Crystal record: Mg5HgO6 (P-6m2)

Mg5HgO6 was derived from Mg5ZnO6 (P-6m2; itself made from MgO by substitution) by replacing Zn by Hg.

How was it computed?
We optimised the atoms and lattice with plane-wave HSE06 in VASP, keeping the symmetry. For comparison we relaxed it with r2SCAN (VASP) and the machine-learned potential SevenNet-0.

Computing times, on virtual CPUs of a shared Intel Xeon server
Method | k-points | One run
HSE06 (VASP) | 4×4×1 | 6.3 min on 1 CPU
r2SCAN (VASP) | 8×8×2 | 4.6 min on 1 CPU
mBJ (VASP) | 8×8×2 | 2.8 min on 1 CPU
TASK (VASP) | 8×8×2 | 3.5 min on 1 CPU
PBE0-1/3 (VASP) | 5×5×1 | 4.6 min on 2 CPUs
SevenNet-0 | n/a | under 1 s on 1 CPU
One run is the wall time to compute the 12-atom cell from scratch, at fixed geometry with those k-points, plus any analysis of its bands, orbitals and charges, which differs between methods. Semilocal runs correct the energies, forces and stresses of HSE06 (VASP) for a coarse k-mesh, and a single run's time leaves them out.

A machine-learned potential finds that this structure, once disturbed, distorts and gains at least 51 meV per atom. Spin-orbit coupling is left out of the properties listed below, though the crystal holds Hg. Optical values are for the mean permittivity over polarisations, from direct transitions, broadened by 0.1 eV or more, and lack excitons, local fields and phonons. They have a k-mesh of their own (16×16×4), which can leave them a few per cent off. For HSE06 they come from its own bands, often on a coarser mesh. The onset of absorption is not the band gap. In tests on known crystals, it was typically 23% too low in PBEsol and 8% too low in r2SCAN, but 9% too high with the hybrid HSE06. In tests on transparent crystals, the index at 589 nm was typically 11% too high in PBEsol and 6% too high in r2SCAN, and 3 or 4% off with the hybrid HSE06. The HSE06 k-mesh is coarse, which can put its gap about 0.1 eV off. A review of the runs doubts the reflectance at 589 nm and onset of strong absorption (10 per μm) from PBE0-1/3 (VASP), as the result may have an error that comes from the set-up or the analysis.

Where are the atoms?
The crystal is hexagonal (P-6m2). Its primitive cell in POSCAR format:
Mg5HgO6
1.0
3.584 0 0
-1.792 3.1038 0
0 0 13.3438
O Mg Hg
6 5 1
Direct
0.3333 0.6667 0
0 0 0.1921
0.3333 0.6667 0.3457
0 0 0.5
0.3333 0.6667 0.6543
0 0 0.8079
0.3333 0.6667 0.1907
0.3333 0.6667 0.5
0 0 0.3461
0.3333 0.6667 0.8093
0 0 0.6539
0 0 0

What is known of its stability?
At 0 K, PBEsol in the program VASP finds it unstable, with imaginary vibration at the zone centre (down to 172i cm⁻¹).

What does the calculation predict?
Property | HSE06 | r2SCAN | SevenNet-0
Band gap (eV) | 1.10 | 0.26 | n/a
Formation energy (eV/atom) | −2.252 | −2.408 | −2.194
Volume per atom (Å³) | 12.37 | 12.36 | 12.74
Onset of strong absorption (10 per μm), in eV | 5.70 | 4.78 | n/a
Reflectance at 589 nm (%) | 6.9 | 9.0 | n/a

In HSE06 the gap is direct; the valence edge is mainly O p and Hg d; the conduction edge is mainly Hg s, O p and O s. PBE0-1/3 typically makes a semiconductor's gap 1.1 eV too wide. The hybrid PBE0-1/3 in the program VASP disagrees on the band gap, giving 2.43 eV.